Relaxed structures: Al6As5Sb

In Al6As5Sb, one Al atom in 12 (site 3 of 3) was replaced by Be or Sn. All runs used one cell of 24 atoms, in which the atoms and the lattice relaxed.

Al6As5Sb (P-4m2), relaxed in HSE06 (our DFT code):
{"group": "P-4m2", "cell": {"a": 4.076, "c": 17.281}, "sites": [["Al", "2g", 0, 0.5, 0.2568], ["Al", "2g", 0, 0.5, 0.5811], ["Al", "2g", 0, 0.5, 0.9056], ["As", "1d", 0, 0, 0.5], ["As", "2e", 0, 0, 0.1757], ["As", "2f", 0.5, 0.5, 0.3379], ["Sb", "1b", 0.5, 0.5, 0]]}

Al6As5Sb (P-4m2), relaxed in LDA (CP2K):
{"group": "P-4m2", "cell": {"a": 4.04, "c": 17.109}, "sites": [["Al", "2g", 0, 0.5, 0.2567], ["Al", "2g", 0, 0.5, 0.5811], ["Al", "2g", 0, 0.5, 0.9059], ["As", "1d", 0, 0, 0.5], ["As", "2e", 0, 0, 0.1755], ["As", "2f", 0.5, 0.5, 0.3378], ["Sb", "1b", 0.5, 0.5, 0]]}

Be substituting for Al (site 3 of 3) in Al6As5Sb (P-4m2), 1 in 12, relaxed in r2SCAN (our DFT code):
24
Lattice="-4.004 4.0074 0 -4.004 -4.0074 0 4.004 0 17.461" pbc="T T T"
Al -4.004 -2.004 1.629
Al -4.004 2.004 1.629
As -4.016 0 3.049
As 0.012 0 3.049
Al -6.006 0 4.501
Al -2.002 0 4.479
As -2.002 -1.998 5.903
As -2.002 1.998 5.903
Al -4.004 -2.004 7.337
Al -4.004 2.004 7.337
As -4.009 0 8.75
As 0.005 0 8.75
Al -2.002 0 10.174
Al 2.002 0 10.192
As -2.002 -1.994 11.598
As -2.002 1.994 11.598
Al 0 -2.004 13.031
Al 0 2.004 13.031
As -4.102 0 14.467
As 0.098 0 14.467
Al -2.002 0 15.735
Be 2.002 0 15.693
Sb 2.002 -1.874 17.345
Sb 2.002 1.874 17.345

Be substituting for Al (site 3 of 3) in Al6As5Sb (P-4m2), 1 in 12, relaxed in PBEsol (our DFT code):
24
Lattice="-3.9945 3.9986 0 -3.9945 -3.9986 0 3.9945 0 17.4508" pbc="T T T"
Al -3.994 -1.999 1.616
Al -3.994 1.999 1.616
As -4.01 0 3.038
As 0.016 0 3.038
Al -5.992 0 4.496
Al -1.997 0 4.465
As -1.997 -1.991 5.896
As -1.997 1.991 5.896
Al -3.994 -1.999 7.331
Al -3.994 1.999 7.331
As -4.002 0 8.747
As 0.007 0 8.747
Al -1.997 0 10.168
Al 1.997 0 10.194
As -1.997 -1.987 11.599
As -1.997 1.987 11.599
Al 0 -1.999 13.033
Al 0 1.999 13.033
As -4.103 0 14.473
As 0.109 0 14.473
Al -1.997 0 15.731
Be 1.997 0 15.693
Sb 1.997 -1.855 17.322
Sb 1.997 1.855 17.322

Be substituting for Al (site 3 of 3) in Al6As5Sb (P-4m2), 1 in 12, relaxed in HSE06 (our DFT code):
24
Lattice="-4.0093 4.0005 0 -4.0093 -4.0005 0 4.0093 0 17.477" pbc="T T T"
Al -4.009 -2 1.625
Al -4.009 2 1.625
As -4.024 0 3.049
As 0.014 0 3.049
Al -6.014 0 4.503
Al -2.005 0 4.478
As -2.005 -1.994 5.908
As -2.005 1.994 5.908
Al -4.009 -2 7.342
Al -4.009 2 7.342
As -4.015 0 8.76
As 0.006 0 8.76
Al -2.005 0 10.182
Al 2.005 0 10.202
As -2.005 -1.99 11.612
As -2.005 1.99 11.612
Al 0 -2 13.044
Al 0 2 13.044
As -4.109 0 14.486
As 0.1 0 14.486
Al -2.005 0 15.75
Be 2.005 0 15.696
Sb 2.005 -1.86 17.37
Sb 2.005 1.86 17.37

Sn substituting for Al (site 3 of 3) in Al6As5Sb (P-4m2), 1 in 12, relaxed in r2SCAN (our DFT code):
24
Lattice="-4.1228 4.0805 0 -4.1228 -4.0805 0 4.1228 0 17.4072" pbc="T T T"
Sb -6.184 -1.943 0.12
Sb -6.184 1.943 0.12
Al -4.123 -2.04 1.741
Al -4.123 2.04 1.741
As -4.108 0 3.131
As -0.015 0 3.131
Al -6.184 0 4.505
Al -2.061 0 4.536
As -2.061 -2.05 5.913
As -2.061 2.05 5.913
Al -4.123 -2.04 7.296
Al -4.123 2.04 7.296
As -4.108 0 8.689
As -0.015 0 8.689
Al 2.061 0 10.03
Al -2.061 0 10.088
As -2.061 -2.071 11.465
As -2.061 2.071 11.465
Al 0 -2.04 12.841
Al 0 2.04 12.841
As -3.943 0 14.227
As -0.18 0 14.227
Sn 2.061 0 15.706
Al -2.061 0 15.766

Sn substituting for Al (site 3 of 3) in Al6As5Sb (P-4m2), 1 in 12, relaxed in PBEsol (our DFT code):
24
Lattice="-4.1141 4.0757 0 -4.1141 -4.0757 0 4.1141 0 17.375" pbc="T T T"
Sb -6.171 -1.94 0.115
Sb -6.171 1.94 0.115
Al -4.114 -2.038 1.736
Al -4.114 2.038 1.736
As -4.099 0 3.122
As -0.015 0 3.122
Al -6.171 0 4.493
Al -2.057 0 4.53
As -2.057 -2.05 5.901
As -2.057 2.05 5.901
Al -4.114 -2.038 7.282
Al -4.114 2.038 7.282
As -4.096 0 8.674
As -0.018 0 8.674
Al 2.057 0 10.008
Al -2.057 0 10.074
As -2.057 -2.068 11.445
As -2.057 2.068 11.445
Al 0 -2.038 12.817
Al 0 2.038 12.817
As -3.948 0 14.207
As -0.166 0 14.207
Al -2.057 0 15.737
Sn 2.057 0 15.682

Sn substituting for Al (site 3 of 3) in Al6As5Sb (P-4m2), 1 in 12, relaxed in HSE06 (our DFT code):
24
Lattice="-4.1246 4.0818 0 -4.1246 -4.0818 0 4.1246 0 17.4052" pbc="T T T"
Sb -6.187 -1.946 0.116
Sb -6.187 1.946 0.116
Al -4.125 -2.041 1.734
Al -4.125 2.041 1.734
As -4.109 0 3.124
As -0.016 0 3.124
Al -6.187 0 4.498
Al -2.062 0 4.532
As -2.062 -2.052 5.909
As -2.062 2.052 5.909
Al -4.125 -2.041 7.294
Al -4.125 2.041 7.294
As -4.109 0 8.689
As -0.016 0 8.689
Al 2.062 0 10.03
Al -2.062 0 10.091
As -2.062 -2.072 11.468
As -2.062 2.072 11.468
Al 0 -2.041 12.845
Al 0 2.041 12.845
As -3.95 0 14.235
As -0.175 0 14.235
Sn 2.062 0 15.708
Al -2.062 0 15.769

Sn substituting for Al (site 3 of 3) in Al6As5Sb (P-4m2), 1 in 12, relaxed in LDA (CP2K):
24
Lattice="-4.0833 4.0448 0 -4.0833 -4.0448 0 4.0833 0 17.2197" pbc="T T T"
Sb -6.125 -1.934 0.108
Sb -6.125 1.934 0.108
Al -4.083 -2.022 1.707
Al -4.083 2.022 1.707
As -4.07 0 3.084
As -0.013 0 3.084
Al -6.125 0 4.447
Al -2.042 0 4.479
As -2.042 -2.033 5.844
As -2.042 2.033 5.844
Al -4.083 -2.022 7.216
Al -4.083 2.022 7.216
As -4.068 0 8.598
As -0.016 0 8.598
Al 2.042 0 9.926
Al -2.042 0 9.986
As -2.042 -2.051 11.35
As -2.042 2.051 11.35
Al 0 -2.022 12.715
Al 0 2.022 12.715
As -3.917 0 14.091
As -0.167 0 14.091
Sn 2.042 0 15.542
Al -2.042 0 15.61
